Relaxed structures: TiPd3

In TiPd3, one Ti atom in 8 was replaced by Li or Pt. All runs used one cell of 32 atoms, in which the atoms and the lattice relaxed.

TiPd3 (Pm-3m), relaxed in OFR2 (VASP):
{"group": "Pm-3m", "cell": {"a": 3.873}, "sites": [["Pd", "3c", 0, 0.5, 0.5], ["Ti", "1a", 0, 0, 0]]}

Li substituting for Ti in TiPd3 (Pm-3m), 1 in 8, relaxed in r2SCAN (VASP):
{"group": "Pm-3m", "cell": {"a": 7.788}, "sites": [["Li", "1a", 0, 0, 0], ["Pd", "12i", 0, 0.2522, 0.2522], ["Pd", "12j", 0.2505, 0.2505, 0.5], ["Ti", "1b", 0.5, 0.5, 0.5], ["Ti", "3c", 0, 0.5, 0.5], ["Ti", "3d", 0, 0, 0.5]]}

Li substituting for Ti in TiPd3 (Pm-3m), 1 in 8, relaxed in PBEsol (VASP):
{"group": "Pm-3m", "cell": {"a": 7.723}, "sites": [["Li", "1a", 0, 0, 0], ["Pd", "12i", 0, 0.2519, 0.2519], ["Pd", "12j", 0.2505, 0.2505, 0.5], ["Ti", "1b", 0.5, 0.5, 0.5], ["Ti", "3c", 0, 0.5, 0.5], ["Ti", "3d", 0, 0, 0.5]]}

Li substituting for Ti in TiPd3 (Pm-3m), 1 in 8, relaxed in OFR2 (VASP):
{"group": "Pm-3m", "cell": {"a": 7.738}, "sites": [["Li", "1a", 0, 0, 0], ["Pd", "12i", 0, 0.252, 0.252], ["Pd", "12j", 0.2505, 0.2505, 0.5], ["Ti", "1b", 0.5, 0.5, 0.5], ["Ti", "3c", 0, 0.5, 0.5], ["Ti", "3d", 0, 0, 0.5]]}

Pt substituting for Ti in TiPd3 (Pm-3m), 1 in 8, relaxed in r2SCAN (VASP):
{"group": "Pm-3m", "cell": {"a": 7.806}, "sites": [["Pd", "12i", 0, 0.2533, 0.2533], ["Pd", "12j", 0.2506, 0.2506, 0.5], ["Pt", "1a", 0, 0, 0], ["Ti", "1b", 0.5, 0.5, 0.5], ["Ti", "3c", 0, 0.5, 0.5], ["Ti", "3d", 0, 0, 0.5]]}

Pt substituting for Ti in TiPd3 (Pm-3m), 1 in 8, relaxed in PBEsol (VASP):
{"group": "Pm-3m", "cell": {"a": 7.74}, "sites": [["Pd", "12i", 0, 0.2528, 0.2528], ["Pd", "12j", 0.2504, 0.2504, 0.5], ["Pt", "1a", 0, 0, 0], ["Ti", "1b", 0.5, 0.5, 0.5], ["Ti", "3c", 0, 0.5, 0.5], ["Ti", "3d", 0, 0, 0.5]]}

Pt substituting for Ti in TiPd3 (Pm-3m), 1 in 8, relaxed in OFR2 (VASP):
{"group": "Pm-3m", "cell": {"a": 7.755}, "sites": [["Pd", "12i", 0, 0.2531, 0.2531], ["Pd", "12j", 0.2505, 0.2505, 0.5], ["Pt", "1a", 0, 0, 0], ["Ti", "1b", 0.5, 0.5, 0.5], ["Ti", "3c", 0, 0.5, 0.5], ["Ti", "3d", 0, 0, 0.5]]}
